Trigonal Na2InSbBr6 from first principles

Na2InSbBr6 was derived from Na2InBiI6 (R3) by replacing Bi by Sb, then replacing I by Br.

Structure relaxed by r2SCAN in our DFT code. Also run on that structure: G0W0@r2SCAN (VASP). Relaxed separately: PBEsol (our DFT code).

Computing times, on virtual CPUs of a shared AMD EPYC server
Method | k-points | One run
r2SCAN (our DFT code) | 4×4×4 | 61 s on 1 CPU
PBEsol (our DFT code) | 4×4×4 | 36 s on 1 CPU
MS2 (GPAW) | 4×4×4 | not given
TASK (VASP) | 4×4×4 | not given
HSE06 (our DFT code) | 2×2×2 | 36 s on 1 CPU
DSH (our DFT code) | 2×2×2 | 58 s on 1 CPU
G0W0@r2SCAN (VASP) | 2×2×2 | not given
evGW0@PBEsol (VASP) | 2×2×2 | not given
One run is the wall time to compute the 10-atom cell from scratch, at fixed geometry with those k-points, plus any analysis of its bands, orbitals and charges, which differs between methods. One run of DSH (our DFT code) leaves out the run for its permittivity.

The G0W0@r2SCAN gap is rough, as its basis and k-mesh aren't fully converged. Spin-orbit coupling is left out of the properties listed below, though the crystal holds Sb. The formation energy's elemental references include the Br2 molecule.

The crystal is trigonal (R3). Its primitive cell in POSCAR format:
Na2InSbBr6
1.0
3.7584 2.1699 6.8431
-3.7584 2.1699 6.8431
0 -4.3399 6.8431
Na In Br Sb
2 1 6 1
Direct
0.9991 0.9991 0.9991
0.5167 0.5167 0.5167
0.811 0.811 0.811
0.9302 0.2353 0.5824
0.2353 0.5824 0.9302
0.5824 0.9302 0.2353
0.1412 0.7144 0.3701
0.7144 0.3701 0.1412
0.3701 0.1412 0.7144
0.324 0.324 0.324

Method | Band gap (eV) | Formation energy (eV/atom) | Volume per atom (Å³) | Mean static permittivity
r2SCAN | 2.17 | −1.235 | 33.49 | n/a
G0W0@r2SCAN | 3.33 | n/a | n/a | n/a
PBEsol | 1.61 | −1.110 | 32.75 | 18.9

In r2SCAN the gap is nearly direct; the valence edge is mainly Br p and In s. The self-consistent evGW0@PBEsol in the program VASP gives a band gap of 3.31 eV. Local-orbital LDA in the program SIESTA disagrees on the volume per atom, giving 29.74 Å³.

At 0 K, r2SCAN finds no imaginary vibration at the zone centre.